Relaxed structures: InGa2P2Sb

Films of InGa2P2Sb with (010) faces were cut to different thicknesses. Each has the bulk's composition, and bare surfaces. Indices refer to the conventional cell of the ordered crystal (Imm2). The in-plane lattice was held at the bulk's, and all atoms relaxed.

InGa2P2Sb (Imm2), relaxed in r2SCAN+rVV10:
{"group": "Imm2", "cell": {"a": 4.073, "b": 4.112, "c": 17.498}, "sites": [["Ga", "2a", 0, 0, 0.3375], ["Ga", "2a", 0, 0, 0.9844], ["In", "2a", 0, 0, 0.6791], ["P", "2b", 0, 0.5, 0.4103], ["P", "2b", 0, 0.5, 0.7645], ["Sb", "2b", 0, 0.5, 0.0742]]}

The (010) surface of InGa2P2Sb (Imm2), 4.1 Å film, relaxed in r2SCAN:
12
Lattice="17.5646 0 0 0 4.0883 0 0 0 15.057" pbc="T T F"
Sb 15.781 0 4.646
In 14.747 2.044 6.159
Ga 0.248 0 6.271
P 4.447 0 6.951
P 1.013 2.044 7.161
Ga 3.285 2.044 7.166
P 9.795 0 7.896
Ga 12.068 0 7.891
P 13.23 2.044 8.106
Ga 9.03 2.044 8.786
In 5.964 0 8.898
Sb 6.998 2.044 10.411

The (010) surface of InGa2P2Sb (Imm2), 4.1 Å film, relaxed in PBEsol:
12
Lattice="17.47 0 0 0 4.0759 0 0 0 15.057" pbc="T T F"
Sb 15.726 0 4.784
In 14.685 2.038 6.29
Ga 0.241 0 6.463
P 4.41 0 6.843
Ga 3.257 2.038 7.178
P 0.989 2.038 7.395
P 9.724 0 7.662
Ga 11.992 0 7.879
P 13.145 2.038 8.214
Ga 8.976 2.038 8.594
In 5.95 0 8.767
Sb 6.991 2.038 10.273

The (010) surface of InGa2P2Sb (Imm2), 4.1 Å film, relaxed in r2SCAN+rVV10:
12
Lattice="17.4932 0 0 0 4.0739 0 0 0 15.057" pbc="T T F"
Sb 15.725 0 4.673
In 14.695 2.037 6.19
Ga 0.24 0 6.32
P 4.432 0 6.923
P 0.998 2.037 7.226
Ga 3.27 2.037 7.172
P 9.744 0 7.831
Ga 12.016 0 7.885
P 13.178 2.037 8.134
Ga 8.987 2.037 8.737
In 5.948 0 8.867
Sb 6.979 2.037 10.384

The (010) surface of InGa2P2Sb (Imm2), 6.2 Å film, relaxed in r2SCAN:
18
Lattice="17.5646 0 0 0 4.0883 0 0 0 17.114" pbc="T T F"
Sb 16.391 0 6.067
P 3.998 0 6.286
P 10.452 0 6.427
In 14.725 2.044 6.842
Ga 2.946 2.044 6.923
Ga 9.339 2.044 6.929
In 5.186 0 8.557
Ga 11.525 0 8.557
Ga 17.478 0 8.557
P 1.255 2.044 8.557
Sb 7.24 2.044 8.557
P 12.867 2.044 8.557
Ga 2.946 2.044 10.191
Ga 9.339 2.044 10.185
In 14.725 2.044 10.272
P 10.452 0 10.687
P 3.998 0 10.828
Sb 16.391 0 11.047

The (010) surface of InGa2P2Sb (Imm2), 6.2 Å film, relaxed in PBEsol:
18
Lattice="17.47 0 0 0 4.0759 0 0 0 17.114" pbc="T T F"
Sb 16.329 0 6.068
P 3.982 0 6.266
P 10.402 0 6.411
Ga 2.945 2.038 6.934
In 14.654 2.038 6.9
Ga 9.311 2.038 6.978
In 5.099 0 8.557
Ga 11.412 0 8.557
Ga 17.391 0 8.557
P 1.249 2.038 8.557
Sb 7.178 2.038 8.557
P 12.761 2.038 8.557
Ga 9.311 2.038 10.136
Ga 2.945 2.038 10.18
In 14.654 2.038 10.214
P 10.402 0 10.703
P 3.982 0 10.848
Sb 16.329 0 11.046

The (010) surface of InGa2P2Sb (Imm2), 6.2 Å film, relaxed in r2SCAN+rVV10:
18
Lattice="17.4932 0 0 0 4.0739 0 0 0 17.114" pbc="T T F"
Sb 16.34 0 6.066
P 3.979 0 6.278
P 10.415 0 6.424
Ga 2.932 2.037 6.922
Ga 9.306 2.037 6.941
In 14.668 2.037 6.852
In 5.138 0 8.557
Ga 11.469 0 8.557
Ga 17.409 0 8.557
P 1.249 2.037 8.557
Sb 7.204 2.037 8.557
P 12.811 2.037 8.557
Ga 2.932 2.037 10.192
Ga 9.306 2.037 10.173
In 14.668 2.037 10.262
P 10.415 0 10.69
P 3.979 0 10.836
Sb 16.34 0 11.048

The (010) surface of InGa2P2Sb (Imm2), 8.2 Å film, relaxed in r2SCAN:
24
Lattice="17.5646 0 0 0 4.0883 0 0 0 19.171" pbc="T T F"
P 3.869 0 6.193
Sb 16.348 0 6.176
P 10.587 0 6.425
Ga 9.448 2.044 6.853
Ga 2.914 2.044 6.982
In 14.805 2.044 7.141
In 5.466 0 8.186
Sb 7.323 2.044 8.37
Ga 0.018 0 8.538
Ga 11.6 0 8.566
P 1.337 2.044 8.707
P 12.889 2.044 8.759
P 4.106 0 10.412
P 10.12 0 10.464
Ga 2.818 2.044 10.605
Ga 8.801 2.044 10.633
Sb 16.105 0 10.801
In 14.248 2.044 10.985
In 6.022 0 12.03
Ga 11.697 0 12.189
Ga 0.665 0 12.318
P 1.805 2.044 12.746
Sb 7.566 2.044 12.995
P 12.652 2.044 12.978

The (010) surface of InGa2P2Sb (Imm2), 8.2 Å film, relaxed in r2SCAN+rVV10:
24
Lattice="17.4932 0 0 0 4.0739 0 0 0 19.171" pbc="T T F"
P 3.839 0 6.19
Sb 16.301 0 6.184
P 10.551 0 6.418
Ga 9.411 2.037 6.854
Ga 2.89 2.037 6.988
In 14.759 2.037 7.156
In 5.433 0 8.181
Sb 7.288 2.037 8.367
Ga 0.015 0 8.552
Ga 11.556 0 8.56
P 1.33 2.037 8.723
P 12.84 2.037 8.762
P 4.093 0 10.409
P 10.076 0 10.448
Ga 2.81 2.037 10.611
Ga 8.762 2.037 10.619
Sb 16.035 0 10.804
In 14.18 2.037 10.99
In 6.012 0 12.015
Ga 11.637 0 12.183
Ga 0.664 0 12.317
P 1.805 2.037 12.753
Sb 7.555 2.037 12.987
P 12.586 2.037 12.981

The (010) surface of InGa2P2Sb (Imm2), 10.3 Å film, relaxed in r2SCAN:
30
Lattice="17.5646 0 0 0 4.0883 0 0 0 21.228" pbc="T T F"
Sb 16.38 0 6.046
P 4.097 0 6.311
P 10.487 0 6.47
Ga 9.363 2.044 6.895
Ga 3.088 2.044 7.007
In 14.815 2.044 6.973
Ga 0.085 0 8.398
In 5.462 0 8.485
Sb 7.321 2.044 8.502
Ga 11.572 0 8.579
P 1.385 2.044 8.609
P 12.86 2.044 8.563
P 4.01 0 10.614
P 10.271 0 10.614
Sb 16.2 0 10.614
Ga 2.692 2.044 10.614
Ga 8.933 2.044 10.614
In 14.36 2.044 10.614
Ga 11.572 0 12.648
P 1.385 2.044 12.619
In 5.462 0 12.743
Sb 7.321 2.044 12.726
P 12.86 2.044 12.665
Ga 0.085 0 12.83
Ga 3.088 2.044 14.221
Ga 9.363 2.044 14.333
In 14.815 2.044 14.255
P 10.487 0 14.758
P 4.097 0 14.917
Sb 16.38 0 15.182

The (010) surface of InGa2P2Sb (Imm2), 10.3 Å film, relaxed in PBEsol:
30
Lattice="17.47 0 0 0 4.0759 0 0 0 21.228" pbc="T T F"
Sb 16.29 0 6.054
P 4.095 0 6.309
P 10.441 0 6.476
Ga 9.318 2.038 6.921
Ga 3.088 2.038 7.025
In 14.748 2.038 7.016
Ga 0.081 0 8.397
In 5.418 0 8.498
Sb 7.27 2.038 8.512
Ga 11.503 0 8.592
P 1.373 2.038 8.612
P 12.783 2.038 8.573
P 3.976 0 10.614
P 10.207 0 10.614
Sb 16.117 0 10.614
Ga 2.669 2.038 10.614
Ga 8.88 2.038 10.614
In 14.282 2.038 10.614
Ga 11.503 0 12.636
P 1.373 2.038 12.616
In 5.418 0 12.73
Sb 7.27 2.038 12.716
P 12.783 2.038 12.655
Ga 0.081 0 12.831
Ga 3.088 2.038 14.203
In 14.748 2.038 14.212
Ga 9.318 2.038 14.307
P 10.441 0 14.752
P 4.095 0 14.919
Sb 16.29 0 15.174

The (010) surface of InGa2P2Sb (Imm2), 10.3 Å film, relaxed in r2SCAN+rVV10:
30
Lattice="17.4932 0 0 0 4.0739 0 0 0 21.228" pbc="T T F"
Sb 16.323 0 6.053
P 4.084 0 6.311
P 10.448 0 6.473
Ga 9.323 2.037 6.902
Ga 3.075 2.037 7.011
In 14.762 2.037 6.988
Ga 0.083 0 8.403
In 5.433 0 8.492
Sb 7.29 2.037 8.509
Ga 11.523 0 8.584
P 1.378 2.037 8.614
P 12.806 2.037 8.567
P 3.989 0 10.614
P 10.227 0 10.614
Sb 16.135 0 10.614
Ga 2.677 2.037 10.614
Ga 8.895 2.037 10.614
In 14.299 2.037 10.614
Ga 11.523 0 12.644
P 1.378 2.037 12.614
In 5.433 0 12.736
Sb 7.29 2.037 12.719
P 12.806 2.037 12.661
Ga 0.083 0 12.825
Ga 3.075 2.037 14.217
In 14.762 2.037 14.24
Ga 9.323 2.037 14.326
P 10.448 0 14.755
P 4.084 0 14.917
Sb 16.323 0 15.175
